Relaxed structures: Ca3NAs

In Ca3NAs, a fraction x of the As atoms was replaced by P. Every composition used one cell of 20 atoms with 4 of these sites, and the atoms and the lattice relaxed.

Ca3NP (Pnma), relaxed in PBEsol (Quantum ESPRESSO):
{"group": "Pnma", "cell": {"a": 6.655, "b": 9.329, "c": 6.554}, "sites": [["Ca", "4c", 0.0182, 0.75, 0.5665], ["Ca", "8d", 0.2086, 0.5352, 0.2082], ["N", "4b", 0, 0, 0.5], ["P", "4c", 0.0397, 0.25, 0.9916]]}
